Computed properties of Sn3SiGe (Imm2)

Sn3SiGe was built from Sn3Si2 (Imm2; itself made from Sn by substitution) by replacing 50% of the Si by Ge in an ordered pattern.

How was it computed?
The geometry is from r2SCAN (VASP, 500 eV cutoff) under symmetry constraints. Values from the machine-learned potential PET-OMAD-S follow a separate relaxation.

Computing times, on virtual CPUs of a shared Intel Xeon server
Method | k-points | One run
r2SCAN (VASP) | 7×7×7 | not given
r2SCAN (GPAW) | 7×7×7 | 61 min on 8 CPUs
HSE06 (VASP) | 4×4×4 | not given
PET-OMAD-S | n/a | under 1 s on 1 CPU
One run is the wall time to compute the 10-atom cell from scratch, at fixed geometry with those k-points, plus any analysis of its bands, orbitals and charges, which differs between methods.

The density of states is a broadened average over interpolated bands, and can be 20% or more from the value at the Fermi level itself.

What does the calculation predict?
Method | Formation energy (eV/atom) | Volume per atom (Å³) | Bulk modulus (GPa) | Density of states within 0.4 eV of E_F (states/eV per atom)
r2SCAN | 0.094 | 29.06 | n/a | 0.08
PET-OMAD-S | 0.076 | 28.65 | 50 | n/a

It has no band gap in r2SCAN.

What is known of its stability?
At 0 K, PET-OMAD-S finds no imaginary vibration in a supercell of 80 atoms. In r2SCAN it is unstable against its elements.

Where are the atoms?
data_Sn3SiGe
_symmetry_space_group_name_H-M 'Imm2'
_symmetry_Int_Tables_number 44
_cell_length_a 4.339
_cell_length_b 21.904
_cell_length_c 6.115
_cell_angle_alpha 90
_cell_angle_beta 90
_cell_angle_gamma 90
loop_
_atom_site_label
_atom_site_fract_x
_atom_site_fract_y
_atom_site_fract_z
Ge1 0 0.4149 0.7394
Si1 0 0.5 0.4855
Si2 0 0 0.7834
Sn1 0 0.0883 0.4923
Sn2 0 0.1973 0.7383
Sn3 0 0.3105 0.5205